Relaxed structures: Ca3VN3

In Ca3VN3, every Ca atom was replaced by Mg, Zn or Pb. Each began in the structure of Ca3VN3, and the atoms and the lattice relaxed within its symmetry.

Ca3VN3 (Cmcm), relaxed in PBE (VASP):
{"group": "Cmcm", "cell": {"a": 8.524, "b": 10.398, "c": 5.082}, "sites": [["Ca", "4c", 0, 0.1085, 0.75], ["Ca", "8g", 0.2131, 0.3849, 0.75], ["N", "4c", 0, 0.1269, 0.25], ["N", "8g", 0.1932, 0.3763, 0.25], ["V", "4c", 0, 0.3026, 0.25]]}

Ca3VN3 (Cmcm), relaxed in WC (SIESTA):
{"group": "Cmcm", "cell": {"a": 8.45, "b": 10.246, "c": 5.023}, "sites": [["Ca", "4c", 0, 0.109, 0.75], ["Ca", "8g", 0.2132, 0.3842, 0.75], ["N", "4c", 0, 0.1271, 0.25], ["N", "8g", 0.1951, 0.3758, 0.25], ["V", "4c", 0, 0.3036, 0.25]]}

Mg3VN3 (Cmcm), relaxed in WC (SIESTA):
{"group": "Cmcm", "cell": {"a": 7.82, "b": 9.573, "c": 4.488}, "sites": [["Mg", "4c", 0, 0.1084, 0.75], ["Mg", "8g", 0.219, 0.3872, 0.75], ["N", "4c", 0, 0.1197, 0.25], ["N", "8g", 0.2091, 0.3835, 0.25], ["V", "4c", 0, 0.307, 0.25]]}

Zn3VN3 (P63/mmc), unstable to distortion according to a learned potential, relaxed in WC (SIESTA):
{"group": "P6_3/mmc", "cell": {"a": 6.524, "c": 4.474}, "sites": [["N", "6h", 0.1761, 0.3523, 0.75], ["V", "2d", "1/3", "2/3", 0.75], ["Zn", "6h", 0.1819, 0.3638, 0.25]]}

Pb3VN3 (Cmcm), unstable to distortion according to a learned potential, relaxed in PBE (VASP):
{"group": "Cmcm", "cell": {"a": 8.651, "b": 11.299, "c": 5.482}, "sites": [["N", "4c", 0, 0.1601, 0.25], ["N", "8g", 0.1842, 0.3955, 0.25], ["Pb", "4c", 0, 0.1327, 0.75], ["Pb", "8g", 0.2105, 0.3884, 0.75], ["V", "4c", 0, 0.3205, 0.25]]}

Pb3VN3 (Cmcm), unstable to distortion according to a learned potential, relaxed in WC (SIESTA):
{"group": "Cmcm", "cell": {"a": 8.71, "b": 10.814, "c": 5.45}, "sites": [["N", "4c", 0, 0.146, 0.25], ["N", "8g", 0.1838, 0.3884, 0.25], ["Pb", "4c", 0, 0.1184, 0.75], ["Pb", "8g", 0.2038, 0.3822, 0.75], ["V", "4c", 0, 0.3132, 0.25]]}

Pb3VN3 (Cmcm), held on the lattice of Ca3VN3, relaxed in PBEsol (Quantum ESPRESSO):
{"group": "Cmcm", "cell": {"a": 8.428, "b": 10.259, "c": 5.017}, "sites": [["N", "4c", 0, 0.1582, 0.25], ["N", "8g", 0.1868, 0.4152, 0.25], ["Pb", "4c", 0, 0.1004, 0.75], ["Pb", "8g", 0.1986, 0.364, 0.75], ["V", "4c", 0, 0.3357, 0.25]]}

Pb3VN3 (Cmcm), held on the lattice of Ca3VN3, relaxed in WC (SIESTA):
{"group": "Cmcm", "cell": {"a": 8.451, "b": 10.248, "c": 5.022}, "sites": [["N", "4c", 0, 0.1586, 0.25], ["N", "8g", 0.1887, 0.4132, 0.25], ["Pb", "4c", 0, 0.0996, 0.75], ["Pb", "8g", 0.1982, 0.3618, 0.75], ["V", "4c", 0, 0.3361, 0.25]]}
